Computed properties of NbPt2Cu (Pmmm)

This crystal was built from WPt2Cu (Pmmm) by replacing W by Nb.

Our DFT code relaxed the cell in r2SCAN, with our DFT code's soft PAW datasets, plane waves to 500 eV, Gaussian smearing of 0.1 eV. A copy was also relaxed with the hybrid HSE06 (our DFT code), PBEsol (our DFT code) and the hybrid HISS+SOC (our DFT code).

Computing times, on virtual CPUs of a shared Intel Xeon server
Method | k-points | One run
r2SCAN (our DFT code) | 13×10×7 | 1.9 min on 1 CPU
PBEsol (our DFT code) | 13×10×7 | 67 s on 1 CPU
SCAN (VASP) | 13×10×7 | not given
HISS+SOC (our DFT code) | 11×8×6 | 2.6 min on 12 CPUs
HSE06 (our DFT code) | 11×8×6 | 60 s on 4 CPUs
One run is the wall time to compute the 4-atom cell from scratch, at fixed geometry with those k-points, plus any analysis of its bands, orbitals and charges, which differs between methods.

The Fermi velocity is from interpolated bands, which at times puts it 10 to 20% too low. HSE06 tends to make a metal's bands too wide and its moments too large, so a GGA is often nearer to measurement. HISS+SOC tends to make a metal's bands too wide and its moments too large, so a GGA is often nearer to measurement. HISS is a doubly range-separated hybrid on PBE, with exact exchange only at middle range. The density of states is a broadened average over interpolated bands, and can be 20% or more from the value at the Fermi level itself.

{"space_group": "Pmmm (No. 47)", "abc_angstrom": [2.805, 3.818, 5.566], "angles": [90, 90, 90], "sites": [["Cu", "1c", 0, 0, 0.5], ["Nb", "1a", 0, 0, 0], ["Pt", "2t", 0.5, 0.5, 0.2587]]}

Property | Method and value
Formation energy (eV/atom) | r2SCAN gives −0.538, HSE06 gives −0.601, PBEsol gives −0.502
Volume per atom (Å³) | r2SCAN gives 14.90, HSE06 gives 14.82, PBEsol gives 14.64, HISS+SOC gives 14.68
Bulk modulus (GPa) | HSE06 gives 236, PBEsol gives 246
Density of states at E_F (states/eV per atom) | r2SCAN gives 0.49, HSE06 gives 0.39, PBEsol gives 0.53, HISS+SOC gives 0.36
Shear modulus (GPa) | HSE06 gives 101, PBEsol gives 100
Debye temperature from elasticity (K) | HSE06 gives 349, PBEsol gives 346
Highest phonon at Γ (cm⁻¹) | r2SCAN gives 220, HSE06 gives 223, PBEsol gives 224
Mean Fermi velocity (10⁵ m/s) | r2SCAN gives 5.8, HSE06 gives 7.4, PBEsol gives 5.5, HISS+SOC gives 7.7

It has no band gap in r2SCAN, and the states at the Fermi level are mainly Nb d and Pt d. It has none in HISS+SOC or HSE06 either.

At 0 K, r2SCAN finds no imaginary vibration at the zone centre.